Relaxed structures: NaO3Cl

In NaO3Cl, one Na atom in 8 was replaced by Li, Mg or Sr. All runs used one cell of 40 atoms, in which the atoms and the lattice relaxed.

NaO3Cl (P213), relaxed in r2SCAN:
{"group": "P2_13", "cell": {"a": 6.539}, "sites": [["Cl", "4a", 0.0848, 0.5848, 0.9152], ["Na", "4a", 0.0692, 0.0692, 0.0692], ["O", "12b", 0.0006, 0.1993, 0.4063]]}

NaO3Cl (P213), relaxed in r2SCAN+D4:
{"group": "P2_13", "cell": {"a": 6.504}, "sites": [["Cl", "4a", 0.0852, 0.5852, 0.9148], ["Na", "4a", 0.0695, 0.0695, 0.0695], ["O", "12b", 0.0006, 0.2003, 0.4058]]}

Li substituting for Na in NaO3Cl (P213), 1 in 8, relaxed in r2SCAN:
{"group": "R3", "cell": {"a": 9.195, "c": 22.401}, "sites": [["Cl", "3a", 0, 0, 0.2926], ["Cl", "3a", 0, 0, 0.7934], ["Cl", "9b", 0.0501, 0.6074, 0.2374], ["Cl", "9b", 0.0511, 0.7794, 0.0672], ["Li", "3a", 0, 0, 0.965], ["Na", "3a", 0, 0, 0.4654], ["Na", "9b", 0.1161, 0.3766, 0.3453], ["Na", "9b", 0.1223, 0.378, 0.8458], ["O", "9b", 0.0346, 0.1647, 0.2674], ["O", "9b", 0.0354, 0.1651, 0.7682], ["O", "9b", 0.0619, 0.8308, 0.6336], ["O", "9b", 0.0667, 0.2197, 0.0303], ["O", "9b", 0.0668, 0.8351, 0.1307], ["O", "9b", 0.0686, 0.2338, 0.5351], ["O", "9b", 0.1366, 0.6774, 0.0633], ["O", "9b", 0.1473, 0.676, 0.5704]]}

Li substituting for Na in NaO3Cl (P213), 1 in 8, relaxed in PBEsol:
{"group": "R3", "cell": {"a": 9.244, "c": 22.495}, "sites": [["Cl", "3a", 0, 0, 0.2924], ["Cl", "3a", 0, 0, 0.7934], ["Cl", "9b", 0.0491, 0.6065, 0.2376], ["Cl", "9b", 0.0514, 0.7797, 0.067], ["Li", "3a", 0, 0, 0.9661], ["Na", "3a", 0, 0, 0.4656], ["Na", "9b", 0.1163, 0.3764, 0.3452], ["Na", "9b", 0.1222, 0.378, 0.8458], ["O", "9b", 0.0367, 0.1655, 0.7682], ["O", "9b", 0.0368, 0.1654, 0.2671], ["O", "9b", 0.0627, 0.8303, 0.6339], ["O", "9b", 0.0657, 0.2182, 0.0302], ["O", "9b", 0.0667, 0.8345, 0.1307], ["O", "9b", 0.0683, 0.2338, 0.5354], ["O", "9b", 0.1379, 0.6788, 0.0627], ["O", "9b", 0.1485, 0.6764, 0.5703]]}

Li substituting for Na in NaO3Cl (P213), 1 in 8, relaxed in r2SCAN+D4:
{"group": "R3", "cell": {"a": 9.145, "c": 22.275}, "sites": [["Cl", "3a", 0, 0, 0.2928], ["Cl", "3a", 0, 0, 0.7936], ["Cl", "9b", 0.0505, 0.7791, 0.0671], ["Cl", "9b", 0.0505, 0.6081, 0.2373], ["Li", "3a", 0, 0, 0.9652], ["Na", "3a", 0, 0, 0.4653], ["Na", "9b", 0.1158, 0.3766, 0.3454], ["Na", "9b", 0.1224, 0.3779, 0.8459], ["O", "9b", 0.035, 0.1656, 0.2674], ["O", "9b", 0.0357, 0.1659, 0.7683], ["O", "9b", 0.0612, 0.8308, 0.6338], ["O", "9b", 0.0663, 0.2191, 0.0299], ["O", "9b", 0.0666, 0.8354, 0.1309], ["O", "9b", 0.0679, 0.2332, 0.5349], ["O", "9b", 0.1366, 0.6768, 0.0632], ["O", "9b", 0.1471, 0.6753, 0.5703]]}

Mg substituting for Na in NaO3Cl (P213), 1 in 8, spin-polarized, relaxed in r2SCAN:
{"group": "R3", "cell": {"a": 9.196, "c": 22.285}, "sites": [["Cl", "3a", 0, 0, 0.2929], ["Cl", "3a", 0, 0, 0.7928], ["Cl", "9b", 0.0509, 0.7827, 0.0673], ["Cl", "9b", 0.0549, 0.778, 0.5714], ["Mg", "3a", 0, 0, 0.9628], ["Na", "3a", 0, 0, 0.466], ["Na", "9b", 0.1163, 0.3768, 0.3452], ["Na", "9b", 0.1181, 0.3623, 0.8498], ["O", "9b", 0.0319, 0.1639, 0.2677], ["O", "9b", 0.0372, 0.1658, 0.7673], ["O", "9b", 0.0624, 0.8279, 0.6361], ["O", "9b", 0.0655, 0.2091, 0.0265], ["O", "9b", 0.0689, 0.2306, 0.5341], ["O", "9b", 0.0757, 0.8474, 0.1298], ["O", "9b", 0.1428, 0.688, 0.0618], ["O", "9b", 0.1664, 0.6851, 0.5715]]}

Mg substituting for Na in NaO3Cl (P213), 1 in 8, spin-polarized, relaxed in PBEsol:
{"group": "R3", "cell": {"a": 9.245, "c": 22.358}, "sites": [["Cl", "3a", 0, 0, 0.2926], ["Cl", "3a", 0, 0, 0.7931], ["Cl", "9b", 0.0507, 0.7828, 0.0668], ["Cl", "9b", 0.0557, 0.6103, 0.2384], ["Mg", "3a", 0, 0, 0.9627], ["Na", "3a", 0, 0, 0.4664], ["Na", "9b", 0.1165, 0.3771, 0.3452], ["Na", "9b", 0.1178, 0.3624, 0.8499], ["O", "9b", 0.0353, 0.165, 0.2673], ["O", "9b", 0.0384, 0.1662, 0.7676], ["O", "9b", 0.0622, 0.8268, 0.6366], ["O", "9b", 0.0648, 0.2084, 0.0262], ["O", "9b", 0.0664, 0.2288, 0.535], ["O", "9b", 0.0742, 0.8464, 0.1295], ["O", "9b", 0.1435, 0.6888, 0.0613], ["O", "9b", 0.1679, 0.6865, 0.5712]]}

Mg substituting for Na in NaO3Cl (P213), 1 in 8, spin-polarized, relaxed in r2SCAN+D4:
{"group": "R3", "cell": {"a": 9.145, "c": 22.179}, "sites": [["Cl", "3a", 0, 0, 0.293], ["Cl", "3a", 0, 0, 0.793], ["Cl", "9b", 0.0502, 0.782, 0.0674], ["Cl", "9b", 0.0541, 0.7779, 0.5713], ["Mg", "3a", 0, 0, 0.9627], ["Na", "3a", 0, 0, 0.4659], ["Na", "9b", 0.1159, 0.3766, 0.3453], ["Na", "9b", 0.1185, 0.3632, 0.8496], ["O", "9b", 0.0321, 0.1647, 0.2677], ["O", "9b", 0.0374, 0.1666, 0.7674], ["O", "9b", 0.0621, 0.8277, 0.6363], ["O", "9b", 0.0654, 0.2094, 0.0265], ["O", "9b", 0.0682, 0.2301, 0.5338], ["O", "9b", 0.0748, 0.8469, 0.1301], ["O", "9b", 0.1424, 0.6865, 0.062], ["O", "9b", 0.1655, 0.6842, 0.5712]]}

Sr substituting for Na in NaO3Cl (P213), 1 in 8, spin-polarized, relaxed in r2SCAN:
{"group": "R3", "cell": {"a": 9.186, "c": 23.442}, "sites": [["Cl", "3a", 0, 0, 0.292], ["Cl", "3a", 0, 0, 0.7877], ["Cl", "9b", 0.0504, 0.612, 0.7401], ["Cl", "9b", 0.0529, 0.7749, 0.5693], ["Na", "3a", 0, 0, 0.4688], ["Na", "9b", 0.1134, 0.3701, 0.8443], ["Na", "9b", 0.1258, 0.3803, 0.3436], ["O", "9b", 0.0041, 0.8019, 0.4018], ["O", "9b", 0.0268, 0.1626, 0.2682], ["O", "9b", 0.0338, 0.1648, 0.7634], ["O", "9b", 0.0516, 0.5726, 0.2997], ["O", "9b", 0.0687, 0.2257, 0.5349], ["O", "9b", 0.0714, 0.8272, 0.134], ["O", "9b", 0.0721, 0.2376, 0.0391], ["O", "9b", 0.1417, 0.6689, 0.5569], ["Sr", "3a", 0, 0, 0.9655]]}

Sr substituting for Na in NaO3Cl (P213), 1 in 8, spin-polarized, relaxed in PBEsol:
{"group": "R3", "cell": {"a": 9.236, "c": 23.469}, "sites": [["Cl", "3a", 0, 0, 0.2918], ["Cl", "3a", 0, 0, 0.7878], ["Cl", "9b", 0.0514, 0.6125, 0.7397], ["Cl", "9b", 0.0543, 0.7756, 0.5696], ["Na", "3a", 0, 0, 0.4687], ["Na", "9b", 0.1138, 0.3691, 0.8447], ["Na", "9b", 0.1252, 0.3799, 0.3437], ["O", "9b", 0.0024, 0.801, 0.4011], ["O", "9b", 0.0294, 0.1635, 0.2679], ["O", "9b", 0.0358, 0.1655, 0.7634], ["O", "9b", 0.053, 0.5744, 0.3002], ["O", "9b", 0.0666, 0.2247, 0.5357], ["O", "9b", 0.0714, 0.2349, 0.0384], ["O", "9b", 0.0718, 0.8278, 0.1339], ["O", "9b", 0.1451, 0.6716, 0.5572], ["Sr", "3a", 0, 0, 0.9653]]}

Sr substituting for Na in NaO3Cl (P213), 1 in 8, spin-polarized, relaxed in r2SCAN+D4:
{"group": "R3", "cell": {"a": 9.133, "c": 23.33}, "sites": [["Cl", "3a", 0, 0, 0.2921], ["Cl", "3a", 0, 0, 0.7879], ["Cl", "9b", 0.0503, 0.6124, 0.7401], ["Cl", "9b", 0.0517, 0.7744, 0.5692], ["Na", "3a", 0, 0, 0.4685], ["Na", "9b", 0.1133, 0.371, 0.8441], ["Na", "9b", 0.1268, 0.3814, 0.3433], ["O", "9b", 0.0055, 0.8029, 0.4018], ["O", "9b", 0.0264, 0.1633, 0.2681], ["O", "9b", 0.034, 0.1656, 0.7634], ["O", "9b", 0.052, 0.5741, 0.3], ["O", "9b", 0.0678, 0.2248, 0.535], ["O", "9b", 0.0705, 0.8264, 0.1343], ["O", "9b", 0.0713, 0.238, 0.0393], ["O", "9b", 0.1412, 0.6682, 0.5567], ["Sr", "3a", 0, 0, 0.9656]]}
